Relaxed structures: ZnGeO3

In ZnGeO3, every O atom was replaced by S or Se. Each began in the structure of ZnGeO3, and the atoms and the lattice relaxed within its symmetry.

ZnGeS3 (R-3), relaxed in PBEsol (our DFT code):
{"group": "R-3", "cell": {"a": 6.083, "c": 17.746}, "sites": [["Ge", "6c", 0, 0, 0.3356], ["S", "18f", 0.0064, 0.6334, 0.9188], ["Zn", "6c", 0, 0, 0.0856]]}

ZnGeS3 (R-3), relaxed in LDA (CP2K) (doubtful: it relaxed to a cell whose proportions differ from the given one's by over 8%):
{"group": "R-3", "cell": {"a": 6.042, "c": 17.112}, "sites": [["Ge", "6c", 0, 0, 0.3366], ["S", "18f", 0.0089, 0.3746, 0.9166], ["Zn", "6c", 0, 0, 0.0903]]}

ZnGeSe3 (R-3), relaxed in PBEsol (our DFT code):
{"group": "R-3", "cell": {"a": 6.419, "c": 18.64}, "sites": [["Ge", "6c", 0, 0, 0.3353], ["Se", "18f", 0.0065, 0.3728, 0.9165], ["Zn", "6c", 0, 0, 0.0808]]}

ZnGeSe3 (R-3), relaxed in LDA (CP2K) (doubtful: it relaxed to a cell whose proportions differ from the given one's by over 8%):
{"group": "R-3", "cell": {"a": 6.382, "c": 18.276}, "sites": [["Ge", "6c", 0, 0, 0.3354], ["Se", "18f", 0.0071, 0.6337, 0.9153], ["Zn", "6c", 0, 0, 0.0804]]}
